Relaxed structures: Mo2C

The outermost plane of Mo on both faces of a (11-20) film of Mo2C was replaced by Ti, Cr or W. The film has 21 atoms in its cell. They relaxed, at the in-plane lattice that an earlier step gave it.

A (11-20) film of Mo2C, about 10 Å thick, relaxed in PBEsol:
21
Lattice="5.0897 -0.0001 0 -1.7247 4.8333 0 0 0 21.8886" pbc="T T F"
C -0.862 2.417 6.475
Mo 0.817 1.358 6.632
Mo 2.548 3.475 6.632
C 0 0 7.945
Mo 3.342 1.202 7.991
Mo 0.023 3.631 7.991
Mo 0.859 1.239 9.452
C -0.862 2.417 9.476
Mo 2.506 3.594 9.452
C 0 0 10.944
Mo 3.372 1.186 10.944
Mo -0.007 3.647 10.944
Mo 0.859 1.239 12.436
C -0.862 2.417 12.412
Mo 2.506 3.594 12.436
C 0 0 13.944
Mo 3.342 1.202 13.898
Mo 0.023 3.631 13.898
Mo 0.817 1.358 15.257
Mo 2.548 3.475 15.257
C -0.862 2.417 15.413

A (11-20) film of Mo2C, about 10 Å thick, relaxed in r2SCAN:
21
Lattice="5.0897 -0.0001 0 -1.7247 4.8333 0 0 0 21.8886" pbc="T T F"
C -0.862 2.417 6.426
Mo 0.809 1.359 6.584
Mo 2.556 3.474 6.584
C 0 0 7.911
Mo 3.332 1.209 7.96
Mo 0.033 3.624 7.96
Mo 0.865 1.24 9.433
Mo 2.5 3.593 9.433
C -0.862 2.417 9.463
C 0 0 10.944
Mo 3.372 1.187 10.944
Mo -0.007 3.647 10.944
C -0.862 2.417 12.426
Mo 0.865 1.24 12.455
Mo 2.5 3.593 12.455
Mo 3.332 1.209 13.929
Mo 0.033 3.624 13.929
C 0 0 13.977
Mo 0.809 1.359 15.304
Mo 2.556 3.474 15.304
C -0.862 2.417 15.463

A (11-20) film of Mo2C, about 10 Å thick, with Ti for the outermost Mo, spin-polarized, relaxed in PBEsol:
21
Lattice="5.0897 -0.0001 0 -1.7247 4.8333 0 0 0 21.9376" pbc="T T F"
C -0.862 2.417 6.571
Ti 0.863 1.33 6.653
Ti 2.502 3.504 6.653
C 0 0 7.96
Mo 3.382 1.196 8.004
Mo -0.017 3.637 8.004
Mo 0.849 1.225 9.492
C -0.862 2.417 9.505
Mo 2.516 3.609 9.492
C 0 0 10.969
Mo 3.363 1.197 10.969
Mo 0.002 3.636 10.969
Mo 0.849 1.225 12.445
C -0.862 2.417 12.432
Mo 2.516 3.609 12.445
Mo 3.382 1.196 13.933
Mo -0.017 3.637 13.933
C 0 0 13.977
Ti 0.863 1.33 15.285
Ti 2.502 3.504 15.285
C -0.862 2.417 15.366

A (11-20) film of Mo2C, about 10 Å thick, with Ti for the outermost Mo, spin-polarized, relaxed in r2SCAN (doubtful):
21
Lattice="5.0897 -0.0001 0 -1.7247 4.8333 0 0 0 21.9376" pbc="T T F"
C -0.862 2.417 6.513
Ti 0.86 1.353 6.578
Ti 2.505 3.48 6.578
C 0 0 7.921
Mo 3.385 1.193 7.978
Mo -0.02 3.641 7.978
Mo 0.846 1.211 9.473
C -0.862 2.417 9.492
Mo 2.519 3.622 9.473
C 0 0 10.969
Mo 3.356 1.207 10.969
Mo 0.009 3.626 10.969
C -0.862 2.417 12.446
Mo 0.846 1.211 12.464
Mo 2.519 3.622 12.464
C 0 0 14.016
Mo 3.385 1.193 13.96
Mo -0.02 3.641 13.96
Ti 0.86 1.353 15.359
C -0.862 2.417 15.424
Ti 2.505 3.48 15.359

A (11-20) film of Mo2C, about 10 Å thick, with Cr for the outermost Mo, spin-polarized, relaxed in PBEsol:
21
Lattice="5.0897 -0.0001 0 -1.7247 4.8333 0 0 0 21.9376" pbc="T T F"
C -0.862 2.417 6.569
Cr 0.79 1.451 6.83
Cr 2.575 3.383 6.83
C 0 0 7.894
Mo 3.371 1.174 8.011
Mo -0.006 3.659 8.011
Mo 0.857 1.219 9.49
C -0.862 2.417 9.488
Mo 2.508 3.614 9.49
C 0 0 10.969
Mo 3.364 1.208 10.969
Mo 0.001 3.625 10.969
Mo 0.857 1.219 12.448
C -0.862 2.417 12.45
Mo 2.508 3.614 12.448
Mo 3.371 1.174 13.926
Mo -0.006 3.659 13.926
C 0 0 14.044
Cr 0.79 1.451 15.107
Cr 2.575 3.383 15.107
C -0.862 2.417 15.369

A (11-20) film of Mo2C, about 10 Å thick, with Cr for the outermost Mo, spin-polarized, relaxed in r2SCAN (doubtful):
21
Lattice="5.0897 -0.0001 0 -1.7247 4.8333 0 0 0 21.9376" pbc="T T F"
Cr 0.811 1.319 6.623
C -0.862 2.417 6.551
Cr 2.554 3.514 6.623
C 0 0 7.929
Mo 3.405 1.183 7.976
Mo -0.04 3.651 7.976
Mo 0.863 1.21 9.496
C -0.862 2.417 9.469
Mo 2.502 3.623 9.496
C 0 0 10.969
Mo 3.351 1.208 10.969
Mo 0.014 3.625 10.969
Mo 0.863 1.21 12.442
Mo 2.502 3.623 12.442
C -0.862 2.417 12.469
C 0 0 14.009
Mo 3.405 1.183 13.961
Mo -0.04 3.651 13.961
Cr 0.811 1.319 15.315
Cr 2.554 3.514 15.315
C -0.862 2.417 15.387

A (11-20) film of Mo2C, about 10 Å thick, with W for the outermost Mo, relaxed in PBEsol:
21
Lattice="5.0897 -0.0001 0 -1.7247 4.8333 0 0 0 21.9376" pbc="T T F"
C -0.862 2.417 6.467
W 0.819 1.362 6.656
W 2.546 3.472 6.656
C 0 0 7.979
Mo 3.33 1.211 8.004
Mo 0.034 3.622 8.004
Mo 0.858 1.237 9.476
C -0.862 2.417 9.505
Mo 2.507 3.596 9.476
C 0 0 10.969
Mo 3.371 1.191 10.969
Mo -0.006 3.642 10.969
C -0.862 2.417 12.433
Mo 0.858 1.237 12.461
Mo 2.507 3.596 12.461
Mo 3.33 1.211 13.933
Mo 0.034 3.622 13.933
C 0 0 13.958
W 0.819 1.362 15.281
W 2.546 3.472 15.281
C -0.862 2.417 15.47

A (11-20) film of Mo2C, about 10 Å thick, with W for the outermost Mo, relaxed in r2SCAN:
21
Lattice="5.0897 -0.0001 0 -1.7247 4.8333 0 0 0 21.9376" pbc="T T F"
C -0.862 2.417 6.412
W 0.805 1.362 6.611
W 2.56 3.472 6.611
C 0 0 7.946
Mo 3.318 1.221 7.973
Mo 0.047 3.613 7.973
Mo 0.865 1.236 9.457
C -0.862 2.417 9.493
Mo 2.5 3.598 9.457
C 0 0 10.969
Mo 3.372 1.192 10.969
Mo -0.007 3.641 10.969
C -0.862 2.417 12.445
Mo 0.865 1.236 12.48
Mo 2.5 3.598 12.48
C 0 0 13.992
Mo 3.318 1.221 13.965
Mo 0.047 3.613 13.965
W 0.805 1.362 15.326
W 2.56 3.472 15.326
C -0.862 2.417 15.526
